Relaxed structures: Ba6SSe3Te2

One point defect at a time was put into Ba6SSe3Te2: Ba vacancy (next to 2 S, 3 Se and 1 Te); Ba interstitial. The perfect cell has 36 atoms. Its lattice was held, and the atoms relaxed.

A neutral Ba vacancy (next to 2 S, 3 Se and 1 Te) in Ba6SSe3Te2 (C2/m), 36-atom cell, spin-polarized, relaxed in r2SCAN:
35
Lattice="-2.1985 -4.7698 9.3131 -10.4086 -7.1547 -0.0002 10.4086 -7.1547 0.0002" pbc="T T T"
Se 0 -14.141 0.1
Se -0.038 -4.993 0.191
Ba 3.135 -9.54 0.892
Ba -7.262 -7.133 0.884
Ba 3.096 -4.792 0.895
Te -3.88 -11.918 1.512
Te 6.547 -9.539 1.548
Te -3.837 -7.152 1.521
Ba -0.482 -2.358 2.324
Ba -0.512 -11.941 2.417
Ba -0.54 -7.167 2.609
Se 2.768 -11.913 3.137
Se -7.64 -9.535 3.12
Se 2.747 -7.171 3.178
Ba -4.283 -9.502 4.042
Ba 6.079 -7.151 4
Ba -4.248 -4.803 4.046
S -1.042 -9.755 4.516
S -1.024 -4.537 4.476
S -1.134 -14.301 4.662
Ba 2.108 -14.307 5.297
Ba -8.327 -11.899 5.306
Ba 2.102 -9.567 5.323
Se -5.134 -7.153 6.114
Se -4.945 -11.918 6.176
Se 5.469 -9.538 6.179
Ba -1.661 -16.739 6.845
Ba -1.683 -11.874 6.906
Te 1.66 -11.933 7.791
Te -8.74 -9.528 7.781
Te 1.604 -7.161 7.789
Ba -5.316 -14.303 8.427
Ba 5.119 -11.978 8.388
Ba -5.278 -9.483 8.402
Se -2.21 -14.315 9.287

A neutral Ba vacancy (next to 2 S, 3 Se and 1 Te) in Ba6SSe3Te2 (C2/m), 36-atom cell, spin-polarized, relaxed in PBEsol:
35
Lattice="-2.1646 -4.6944 9.1684 -10.2443 -7.0416 0.0007 10.2443 -7.0416 -0.0007" pbc="T T T"
Se -0.001 -13.907 0.098
Se -0.048 -4.934 0.204
Ba 3.08 -9.386 0.884
Ba -7.145 -7.034 0.856
Ba 3.047 -4.701 0.864
Te -3.821 -11.741 1.485
Te 6.435 -9.39 1.514
Te -3.782 -7.032 1.493
Ba -0.473 -2.326 2.28
Ba -0.502 -11.751 2.38
Ba -0.534 -7.049 2.578
Se 2.741 -11.727 3.089
Se -7.505 -9.387 3.075
Se 2.716 -7.05 3.123
Ba 5.983 -7.038 3.936
Ba -4.214 -9.357 3.972
Ba -4.176 -4.724 3.981
S -1.031 -9.61 4.449
S -1.015 -4.45 4.404
S -1.12 -14.076 4.592
Ba 2.062 -14.082 5.21
Ba -8.205 -11.721 5.235
Ba 2.064 -9.402 5.251
Se -5.069 -7.042 6.013
Se -4.879 -11.728 6.076
Se 5.37 -9.391 6.079
Ba -1.637 -16.466 6.739
Ba -1.662 -11.691 6.808
Te 1.646 -11.747 7.676
Te -8.59 -9.371 7.671
Te 1.617 -7.044 7.67
Ba -5.247 -14.079 8.295
Ba 5.043 -11.789 8.257
Ba -5.188 -9.337 8.272
Se -2.171 -14.09 9.15

A neutral Ba interstitial in Ba6SSe3Te2 (C2/m), 36-atom cell, relaxed in r2SCAN:
37
Lattice="-2.1985 -4.7698 9.3131 -10.4086 -7.1547 -0.0002 10.4086 -7.1547 0.0002" pbc="T T T"
Se 0.042 -0.1 0.043
Se 0.021 -9.51 0.155
Ba 3.264 -4.865 0.8
Ba 3.233 -9.557 0.913
Ba -7.149 -7.244 0.86
Te -3.776 -11.968 1.505
Te 6.654 -9.598 1.544
Te -3.782 -7.24 1.538
Ba -0.14 -2.573 1.942
Ba -0.482 -7.22 2.432
Ba -0.51 -11.959 2.526
Se 2.713 -12.004 3.112
Se -7.572 -9.633 3.104
Se 2.722 -7.182 3.138
Ba 5.805 -6.988 3.93
Ba -4.613 -5.046 3.926
Ba -4.309 -9.61 3.979
Ba 8.045 -9.585 4.442
S -0.987 -4.982 4.639
S -0.995 -14.196 4.719
S -1.071 -9.604 4.671
Ba 2.141 -14.426 5.326
Ba -8.272 -11.942 5.347
Ba 2.144 -9.606 5.332
Se -4.923 -11.954 6.197
Se 5.518 -9.608 6.197
Se -4.924 -7.253 6.192
Ba -1.648 -7.238 6.809
Ba -1.662 -11.984 6.904
Ba -1.592 -16.677 7.621
Te 1.686 -12.022 7.736
Te 1.661 -7.216 7.737
Te -8.696 -9.581 7.824
Ba -5.348 -14.343 8.429
Ba 5.075 -12.002 8.424
Ba -5.325 -9.623 8.439
Se -2.112 -9.669 9.203

A neutral Ba interstitial in Ba6SSe3Te2 (C2/m), 36-atom cell, relaxed in PBEsol:
37
Lattice="-2.1646 -4.6944 9.1684 -10.2443 -7.0416 0.0007 10.2443 -7.0416 -0.0007" pbc="T T T"
Se 0.041 -0.097 0.045
Se 0.018 -9.359 0.156
Ba 3.213 -4.789 0.789
Ba 3.177 -9.406 0.904
Ba -7.038 -7.13 0.851
Te -3.716 -11.775 1.473
Te 6.538 -9.446 1.497
Te -3.723 -7.127 1.508
Ba -0.143 -2.531 1.937
Ba -0.477 -7.099 2.401
Ba -0.501 -11.776 2.483
Se 2.672 -11.817 3.063
Se -7.439 -9.484 3.058
Se 2.678 -7.065 3.092
Ba -4.236 -9.458 3.916
Ba 5.721 -6.883 3.863
Ba -4.533 -4.961 3.863
Ba 7.884 -9.435 4.361
S -0.975 -13.988 4.649
S -1.054 -9.453 4.601
S -0.967 -4.89 4.581
Ba 2.113 -14.201 5.244
Ba 2.107 -9.456 5.248
Ba -8.136 -11.75 5.27
Se -4.849 -11.764 6.098
Se 5.407 -9.454 6.1
Se -4.854 -7.14 6.095
Ba -1.626 -7.118 6.71
Ba -1.636 -11.8 6.795
Ba -1.561 -16.412 7.478
Te 1.659 -11.837 7.618
Te 1.636 -7.102 7.621
Te -8.547 -9.428 7.714
Ba -5.261 -14.116 8.293
Ba 4.996 -11.81 8.288
Ba -5.233 -9.472 8.307
Se -2.075 -9.516 9.063
